Relaxed structures: AlAs

A uniaxial stress strained AlAs along [111]. Positive strain is tensile. The atoms and the rest of the lattice relaxed, so that the only stress is the imposed one.

AlAs (F-43m), -1.5% uniaxial strain along [111], relaxed in PBEsol (VASP):
{"group": "R3m", "cell": {"a": 4.03, "c": 9.693}, "sites": [["Al", "3a", 0, 0, 0.999], ["As", "3a", 0, 0, 0.251]]}

AlAs (F-43m), -0.75% uniaxial strain along [111], relaxed in PBEsol (VASP):
{"group": "R3m", "cell": {"a": 4.024, "c": 9.766}, "sites": [["Al", "3a", 0, 0, 0.9995], ["As", "3a", 0, 0, 0.2505]]}

AlAs (F-43m), +1.5% uniaxial strain along [111], other dimensions held, relaxed in PBEsol (VASP):
{"group": "R3m", "cell": {"a": 4.017, "c": 9.988}, "sites": [["Al", "3a", 0, 0, 0.0007], ["As", "3a", 0, 0, 0.2493]]}
